Relaxed structures: Ni3Cu

Films of Ni3Cu with (100) faces were cut to different thicknesses. Each has the bulk's composition, and bare surfaces. Indices refer to the conventional cell of the ordered crystal (Imm2). On the hexagonal axes of the simpler crystal in which Ni and Cu aren't told apart, (100) is of the type {11-20}. The in-plane lattice was held at the bulk's, and all atoms relaxed.

The (100) surface of Ni3Cu (Imm2), 3.7 Å film, spin-polarized, relaxed in PBEsol:
12
Lattice="4.2765 0 0 0 8.0782 0 0 0 15.4549" pbc="T T F"
Cu 2.156 0 6.513
Ni 0.759 2.017 6.602
Ni 2.101 4.039 6.603
Ni 0.759 6.061 6.602
Ni 4.273 0 7.727
Ni 2.903 2 7.727
Cu 4.226 4.039 7.727
Ni 2.903 6.078 7.727
Cu 2.156 0 8.942
Ni 0.759 2.017 8.853
Ni 2.101 4.039 8.852
Ni 0.759 6.061 8.853

The (100) surface of Ni3Cu (Imm2), 3.7 Å film, spin-polarized, relaxed in r2SCAN:
12
Lattice="4.2949 0 0 0 8.1185 0 0 0 15.4549" pbc="T T F"
Cu 2.16 0 6.508
Ni 0.749 2.025 6.595
Ni 2.135 4.059 6.594
Ni 0.749 6.093 6.595
Ni 4.283 0 7.727
Ni 2.917 2.011 7.727
Cu 4.263 4.059 7.727
Ni 2.917 6.107 7.727
Cu 2.16 0 8.947
Ni 0.749 2.025 8.86
Ni 2.135 4.059 8.861
Ni 0.749 6.093 8.86

The (100) surface of Ni3Cu (Imm2), 4.9 Å film, spin-polarized, relaxed in PBEsol:
16
Lattice="4.2765 0 0 0 8.0782 0 0 0 16.6824" pbc="T T F"
Cu 2.148 0 6.508
Ni 0.771 2.02 6.637
Ni 2.091 4.039 6.634
Ni 0.771 6.058 6.637
Ni 4.264 0 7.695
Ni 2.902 2.007 7.69
Cu 4.239 4.039 7.699
Ni 2.902 6.071 7.69
Cu 2.101 0 8.983
Ni 0.764 2.032 8.992
Ni 2.126 4.039 8.987
Ni 0.764 6.046 8.992
Ni 4.229 0 10.048
Ni 2.909 2.019 10.046
Ni 2.909 6.059 10.046
Cu 0.009 4.039 10.174

The (100) surface of Ni3Cu (Imm2), 4.9 Å film, spin-polarized, relaxed in r2SCAN:
16
Lattice="4.2949 0 0 0 8.1185 0 0 0 16.6824" pbc="T T F"
Cu 2.164 0 6.523
Ni 0.759 2.018 6.628
Ni 2.123 4.059 6.605
Ni 0.759 6.1 6.628
Ni 4.286 0 7.713
Ni 2.909 2.019 7.694
Cu 4.265 4.059 7.67
Ni 2.909 6.1 7.694
Cu 2.117 0 9.013
Ni 0.762 2.04 8.989
Ni 2.139 4.059 8.969
Ni 0.762 6.078 8.989
Ni 4.27 0 10.077
Ni 2.906 2.041 10.054
Ni 2.906 6.077 10.054
Cu 0.016 4.059 10.159

The (100) surface of Ni3Cu (Imm2), 6.1 Å film, spin-polarized, relaxed in PBEsol:
20
Lattice="4.2765 0 0 0 8.0782 0 0 0 17.9098" pbc="T T F"
Cu 2.151 0 6.505
Ni 0.768 2.015 6.621
Ni 2.106 4.039 6.609
Ni 0.768 6.063 6.621
Ni 4.27 0 7.702
Ni 2.892 2.016 7.7
Cu 4.25 4.039 7.685
Ni 2.892 6.062 7.7
Cu 2.149 0 8.955
Ni 0.729 2.002 8.955
Ni 2.138 4.039 8.955
Ni 0.729 6.076 8.955
Ni 4.27 0 10.208
Ni 2.892 2.016 10.21
Cu 4.25 4.039 10.225
Ni 2.892 6.062 10.21
Ni 0.768 2.015 11.288
Ni 2.106 4.039 11.3
Ni 0.768 6.063 11.288
Cu 2.151 0 11.405

The (100) surface of Ni3Cu (Imm2), 6.1 Å film, spin-polarized, relaxed in r2SCAN:
20
Lattice="4.2949 0 0 0 8.1185 0 0 0 17.9098" pbc="T T F"
Cu 2.153 0 6.502
Ni 0.761 2.023 6.604
Ni 2.138 4.059 6.588
Ni 0.761 6.096 6.604
Ni 4.279 0 7.69
Ni 2.902 2.034 7.691
Cu 4.292 4.059 7.678
Ni 2.902 6.084 7.691
Cu 2.157 0 8.955
Ni 0.713 2.002 8.955
Ni 2.179 4.059 8.955
Ni 0.713 6.116 8.955
Ni 4.279 0 10.22
Ni 2.902 2.034 10.219
Cu 4.292 4.059 10.232
Ni 2.902 6.084 10.219
Ni 0.761 2.023 11.305
Ni 2.138 4.059 11.322
Ni 0.761 6.096 11.305
Cu 2.153 0 11.408

The (100) surface of Ni3Cu (Imm2), 7.4 Å film, spin-polarized, relaxed in PBEsol:
24
Lattice="4.2765 0 0 0 8.0782 0 0 0 19.1373" pbc="T T F"
Cu 2.15 0 6.516
Ni 0.774 2.017 6.631
Ni 2.102 4.039 6.609
Ni 0.774 6.062 6.631
Ni 4.266 0 7.71
Ni 2.897 2.015 7.716
Cu 4.246 4.039 7.679
Ni 2.897 6.063 7.716
Cu 2.145 0 8.963
Ni 0.734 2.001 8.957
Ni 2.135 4.039 8.95
Ni 0.734 6.077 8.957
Ni 4.273 0 10.187
Ni 2.872 2.038 10.18
Cu 0.007 4.039 10.174
Ni 2.872 6.04 10.18
Ni 0.759 2.024 11.421
Ni 2.128 4.039 11.427
Ni 0.759 6.054 11.421
Cu 2.108 0 11.459
Ni 4.24 0 12.529
Ni 2.912 2.023 12.506
Ni 2.912 6.056 12.506
Cu 0.012 4.039 12.621

The (100) surface of Ni3Cu (Imm2), 7.4 Å film, spin-polarized, relaxed in r2SCAN:
24
Lattice="4.2949 0 0 0 8.1185 0 0 0 19.1373" pbc="T T F"
Cu 2.154 0 6.514
Ni 0.767 2.021 6.622
Ni 2.125 4.059 6.593
Ni 0.767 6.098 6.622
Ni 4.277 0 7.704
Ni 2.911 2.025 7.704
Cu 4.273 4.059 7.668
Ni 2.911 6.093 7.704
Ni 2.155 4.059 8.943
Cu 2.16 0 8.967
Ni 0.732 2.007 8.951
Ni 0.732 6.111 8.951
Ni 0.008 0 10.195
Ni 2.88 2.052 10.186
Cu 0.012 4.059 10.17
Ni 2.88 6.067 10.186
Ni 0.764 2.034 11.433
Ni 2.13 4.059 11.433
Ni 0.764 6.085 11.433
Cu 2.126 0 11.469
Ni 4.273 0 12.544
Ni 2.914 2.038 12.515
Ni 2.914 6.08 12.515
Cu 0.007 4.059 12.623
